Relaxed structures: Ti2SiGe

The amount of Ga in Ti2SiGe was varied, by putting it in place of one Si atom in cells of 32 and 16 atoms. In each cell the atoms and the lattice relaxed.

Ga substituting for Si in Ti2SiGe (Pmmm), 12.5% Ga, relaxed in PBEsol:
{"group": "Fmmm", "cell": {"a": 8.643, "b": 14.589, "c": 15.115}, "sites": [["Ga", "4b", 0, 0, 0.5], ["Ge", "16k", 0.25, 0.1253, 0.25], ["Ge", "16o", 0.2467, 0.1249, 0.5], ["Si", "4a", 0, 0, 0], ["Si", "8c", 0, 0.25, 0.25], ["Si", "8h", 0, 0.2496, 0.5], ["Si", "8i", 0, 0, 0.2493], ["Ti", "16j", 0.25, 0.25, 0.1251], ["Ti", "16m", 0, 0.125, 0.1243], ["Ti", "16m", 0, 0.1273, 0.3723], ["Ti", "16n", 0.2484, 0, 0.3743]]}

Ga substituting for Si in Ti2SiGe (Pmmm), 25% Ga, relaxed in PBEsol:
{"group": "Immm", "cell": {"a": 7.379, "b": 7.575, "c": 8.538}, "sites": [["Ga", "2b", 0, 0.5, 0.5], ["Ge", "8m", 0.2475, 0.5, 0.2585], ["Si", "2a", 0, 0, 0], ["Si", "2c", 0, 0, 0.5], ["Si", "2d", 0, 0.5, 0], ["Ti", "8l", 0, 0.2467, 0.2554], ["Ti", "8n", 0.24, 0.2597, 0]]}
